Cu2CoF5 (C2/c)

The starting structure is that of Li2MnF5 (C2/c), with Mn replaced by Co, and Li replaced by Cu.

VASP relaxed the atoms and the lattice in PBE+U, with PBE PAW potentials (F, Co, Cu), a 520 eV cutoff, Gaussian smearing of 0.05 eV, U = 3.32 eV on Co d and 5×5×3 k-points along the computed cell's own vectors. r2SCAN was run once at that geometry, with no U, from the same starting spins. The spins are collinear and spin–orbit coupling is left out, so no moment has an orbital part. An atom's moment is the part within a sphere round it, so the atoms' moments needn't add up to the cell's. In a test, such moments on V to Ni lay typically 0.2 to 0.4 μB from measured ordered moments. In a test, a search of spin orders like the one below ended with antiparallel spins for three in four known antiferromagnets, and with parallel ones for seven in eight ferromagnets.

Computing times, on virtual CPUs of a shared Intel Xeon server
Method | k-points | Work | Runs | Total CPU time
PBE+U (VASP) | 5×5×3 | 1 cell of 16 atoms, relaxed | 18 | 56 h
r2SCAN (VASP) | 5×5×3 | 1 cell of 16 atoms, fixed geometry | 1 | 6.8 h
A total includes any relaxation, mostly from another method's geometry, and further runs for band edges, spin states, other properties or references, whose cells and meshes can differ.

In a metal, r2SCAN tends to overstate moments. The PBE+U formation energy is against the pure elements, each relaxed by the same method but with no U on Co. It includes the fitted corrections of Wang et al. (2021) that the Materials Project uses: −0.462 eV for each F and −1.638 eV for each Co. In a test on known compounds, such values lay typically 0.05 eV per atom from measured enthalpies, and over 0.18 in one case of ten. It doesn't show whether the crystal is stable against other compounds.

The crystal is monoclinic, C2/c (No. 15), with a = 10.624 Å, b = 5.326 Å, c = 7.349 Å, β = 108.2°. These and the sites are of the conventional cell, and the computed one has 16 atoms.

Element | Site | Position | Spin moment in PBE+U (μB) | Spin moment in r2SCAN (μB)
F | 4e | 0, 0.1841, 1/4 | 0.07 | 0.08
F | 8f | 0.3953, 0.1656, 0.0198 | 0.07 | 0.07
F | 8f | 0.1720, 0.1644, 0.6440 | 0.06 | 0.06
Co | 4a | 0, 0, 0 | 2.79 | 2.76
Cu | 8f | 0.3662, 0.0005, 0.2538 | 0.42 | 0.44

Net spin moment of the 16-atom cell: PBE+U gives 8.00 μB, r2SCAN gives 8.00 μB
Formation energy: PBE+U gives −1.859 eV/atom
Volume: PBE+U gives 12.35 Å³ per atom

In PBE+U the state given has parallel spins, and no gap or one of under 0.1 eV. Its spins started with sizes of 0.6 μB on Co and 1 μB on Cu. The crystal was first relaxed from a start with parallel spins, and two other patterns of signs were then tried at that geometry. The first state is the one given. The nearest other had antiparallel spins that cancel, and lay 21 meV per atom of Co or Cu above it. An order that wasn't tried may lie lower. The relaxation kept the symmetry of the atoms and their starting spins. Any distortions of under 0.02 Å were then averaged out.